Relaxed structures: Sr2ZnGeN

In Sr2ZnGeN, every Zn atom was replaced by Mg or Cd. Each began in the structure of Sr2ZnGeN, and the atoms and the lattice relaxed within its symmetry.

Sr2ZnGeN (P21/m), relaxed in PBEsol (our DFT code):
{"group": "P2_1/m", "cell": {"a": 7.118, "b": 3.758, "c": 8.944, "beta": 109.11}, "sites": [["Ge", "2e", 0.3035, 0.25, 0.6966], ["N", "2e", 0.1739, 0.25, 0.1693], ["Sr", "2e", 0.1838, 0.75, 0.3724], ["Sr", "2e", 0.1974, 0.75, 0.9689], ["Zn", "2e", 0.4563, 0.25, 0.2465]]}

Sr2ZnGeN (P21/m), relaxed in vdW-DF2 (VASP):
{"group": "P2_1/m", "cell": {"a": 7.366, "b": 3.922, "c": 9.253, "beta": 109.33}, "sites": [["Ge", "2e", 0.293, 0.25, 0.694], ["N", "2e", 0.1758, 0.25, 0.1686], ["Sr", "2e", 0.1857, 0.75, 0.3693], ["Sr", "2e", 0.194, 0.75, 0.969], ["Zn", "2e", 0.4614, 0.25, 0.2454]]}

Sr2ZnGeN (P21/m), relaxed in HSE06 (our DFT code):
{"group": "P2_1/m", "cell": {"a": 7.254, "b": 3.788, "c": 9.056, "beta": 109.16}, "sites": [["Ge", "2e", 0.3032, 0.25, 0.6974], ["N", "2e", 0.1743, 0.25, 0.1695], ["Sr", "2e", 0.1799, 0.75, 0.3693], ["Sr", "2e", 0.1935, 0.75, 0.9697], ["Zn", "2e", 0.4537, 0.25, 0.246]]}

Sr2ZnGeN (P21/m), relaxed in HSE12s (our DFT code):
{"group": "P2_1/m", "cell": {"a": 7.279, "b": 3.78, "c": 9.04, "beta": 109.03}, "sites": [["Ge", "2e", 0.3042, 0.25, 0.698], ["N", "2e", 0.1736, 0.25, 0.1694], ["Sr", "2e", 0.1775, 0.75, 0.3681], ["Sr", "2e", 0.1923, 0.75, 0.9702], ["Zn", "2e", 0.4521, 0.25, 0.2458]]}

Sr2MgGeN (P21/m), relaxed in vdW-DF2 (VASP):
{"group": "P2_1/m", "cell": {"a": 7.742, "b": 3.925, "c": 9.102, "beta": 107.96}, "sites": [["Ge", "2e", 0.2938, 0.25, 0.6952], ["Mg", "2e", 0.4512, 0.25, 0.2519], ["N", "2e", 0.1746, 0.25, 0.1709], ["Sr", "2e", 0.1581, 0.75, 0.3669], ["Sr", "2e", 0.1815, 0.75, 0.966]]}

Sr2MgGeN (P21/m), relaxed in r2SCAN (our DFT code):
{"group": "P2_1/m", "cell": {"a": 7.651, "b": 3.831, "c": 8.77, "beta": 107.52}, "sites": [["Ge", "2e", 0.3032, 0.25, 0.6943], ["Mg", "2e", 0.4438, 0.25, 0.2696], ["N", "2e", 0.1686, 0.25, 0.1731], ["Sr", "2e", 0.1438, 0.75, 0.367], ["Sr", "2e", 0.1877, 0.75, 0.9699]]}

Sr2MgGeN (P21/m), relaxed in HSE12s (our DFT code):
{"group": "P2_1/m", "cell": {"a": 7.677, "b": 3.808, "c": 8.828, "beta": 107.79}, "sites": [["Ge", "2e", 0.3028, 0.25, 0.6952], ["Mg", "2e", 0.4417, 0.25, 0.2682], ["N", "2e", 0.1682, 0.25, 0.173], ["Sr", "2e", 0.1426, 0.75, 0.3643], ["Sr", "2e", 0.1863, 0.75, 0.9721]]}

Sr2CdGeN (P21/m), relaxed in vdW-DF2 (VASP):
{"group": "P2_1/m", "cell": {"a": 7.85, "b": 3.941, "c": 9.276, "beta": 108.32}, "sites": [["Cd", "2e", 0.4734, 0.25, 0.2476], ["Ge", "2e", 0.2655, 0.25, 0.6849], ["N", "2e", 0.1644, 0.25, 0.1642], ["Sr", "2e", 0.1752, 0.75, 0.3619], ["Sr", "2e", 0.1797, 0.75, 0.967]]}

Sr2CdGeN (P21/m), relaxed in HSE06 (our DFT code):
{"group": "P2_1/m", "cell": {"a": 7.654, "b": 3.815, "c": 9.071, "beta": 108.3}, "sites": [["Cd", "2e", 0.4657, 0.25, 0.249], ["Ge", "2e", 0.2768, 0.25, 0.6884], ["N", "2e", 0.1666, 0.25, 0.1659], ["Sr", "2e", 0.1698, 0.75, 0.3636], ["Sr", "2e", 0.1805, 0.75, 0.9671]]}

Sr2CdGeN (P21/m), relaxed in HSE12s (our DFT code):
{"group": "P2_1/m", "cell": {"a": 7.674, "b": 3.81, "c": 9.043, "beta": 108.15}, "sites": [["Cd", "2e", 0.4638, 0.25, 0.2495], ["Ge", "2e", 0.2793, 0.25, 0.6897], ["N", "2e", 0.1657, 0.25, 0.166], ["Sr", "2e", 0.1672, 0.75, 0.3628], ["Sr", "2e", 0.1799, 0.75, 0.9678]]}

Sr2CdGeN (P21/m), held on the lattice of Sr2ZnGeN, relaxed in PBEsol (our DFT code):
{"group": "P2_1/m", "cell": {"a": 7.118, "b": 3.758, "c": 8.943, "beta": 109.1}, "sites": [["Cd", "2e", 0.4795, 0.25, 0.2499], ["Ge", "2e", 0.2597, 0.25, 0.6787], ["N", "2e", 0.1659, 0.25, 0.1637], ["Sr", "2e", 0.1856, 0.75, 0.366], ["Sr", "2e", 0.1915, 0.75, 0.967]]}

Sr2CdGeN (P21/m), held on the lattice of Sr2ZnGeN, relaxed in vdW-DF2 (VASP):
{"group": "P2_1/m", "cell": {"a": 7.366, "b": 3.921, "c": 9.254, "beta": 109.34}, "sites": [["Cd", "2e", 0.4885, 0.25, 0.2459], ["Ge", "2e", 0.2469, 0.25, 0.6719], ["N", "2e", 0.1689, 0.25, 0.1614], ["Sr", "2e", 0.1871, 0.75, 0.9656], ["Sr", "2e", 0.1924, 0.75, 0.3616]]}

Sr2CdGeN (P21/m), held on the lattice of Sr2ZnGeN, relaxed in r2SCAN (our DFT code):
{"group": "P2_1/m", "cell": {"a": 7.164, "b": 3.804, "c": 9.031, "beta": 109.13}, "sites": [["Cd", "2e", 0.4788, 0.25, 0.2506], ["Ge", "2e", 0.2641, 0.25, 0.6807], ["N", "2e", 0.1661, 0.25, 0.1643], ["Sr", "2e", 0.1834, 0.75, 0.3661], ["Sr", "2e", 0.1917, 0.75, 0.9678]]}

Sr2CdGeN (P21/m), held on the lattice of Sr2ZnGeN, relaxed in HSE12s (our DFT code):
{"group": "P2_1/m", "cell": {"a": 7.279, "b": 3.78, "c": 9.041, "beta": 109.04}, "sites": [["Cd", "2e", 0.4761, 0.25, 0.2488], ["Ge", "2e", 0.2623, 0.25, 0.6797], ["N", "2e", 0.1678, 0.25, 0.1638], ["Sr", "2e", 0.1804, 0.75, 0.3628], ["Sr", "2e", 0.1859, 0.75, 0.967]]}
